Ge3As4 (P63)

Ge3As4 was built from Si3N4 (P63) by replacing Si by Ge, then replacing N by As, then relaxing it anew from a structure of space group P63.

The geometry is from r2SCAN (VASP, 500 eV cutoff) under symmetry constraints. Single-point runs followed with PBE (GPAW). Values from PBEsol (VASP) and the machine-learned potential SevenNet-0 follow a separate relaxation.

Computing times, on virtual CPUs of a shared server
Method | k-points | One run
r2SCAN (VASP) | 4×4×8 | not given
r2SCAN (GPAW) | 4×4×8 | 4.2 min on 8 CPUs
PBEsol (VASP) | 4×4×8 | not given
PBE (GPAW) | 4×4×8 | 85 s on 2 CPUs
rSCAN (GPAW) | 4×4×8 | 2 min on 4 CPUs
SevenNet-0 | n/a | under 1 s on 1 CPU
One run is the wall time to compute the 14-atom cell from scratch, at fixed geometry with those k-points, plus any analysis of its bands, orbitals and charges, which differs between methods.

An atom moved by 1.0 Å as the cell relaxed, so its bonds may not be those that it was built with. The density of states is a broadened average over interpolated bands, and can be 20% or more from the value at the Fermi level itself.

data_Ge3As4
_symmetry_space_group_name_H-M 'P63'
_symmetry_Int_Tables_number 173
_cell_length_a 10.429
_cell_length_b 10.429
_cell_length_c 3.979
_cell_angle_alpha 90
_cell_angle_beta 90
_cell_angle_gamma 120
loop_
_atom_site_label
_atom_site_fract_x
_atom_site_fract_y
_atom_site_fract_z
As1 0.043 0.3969 0.3018
As2 0.6667 0.3333 0.4656
Ge1 0.4019 0.2146 0.3028

Property | r2SCAN | PBEsol | SevenNet-0 | PBE
Band gap (eV) | 0.07 | 0.00 | n/a | 0.00
Formation energy (eV/atom) | 0.182 | 0.191 | 0.129 | n/a
Volume per atom (Å³) | 26.77 | 26.26 | 27.90 | n/a
Bulk modulus (GPa) | n/a | n/a | 42 | n/a
Density of states within 0.4 eV of E_F (states/eV per atom) | n/a | 0.15 | n/a | 0.15

At 0 K, SevenNet-0 finds no imaginary vibration in a supercell of 56 atoms. In r2SCAN another structure, of space group I-43d, lies 14 meV/atom lower.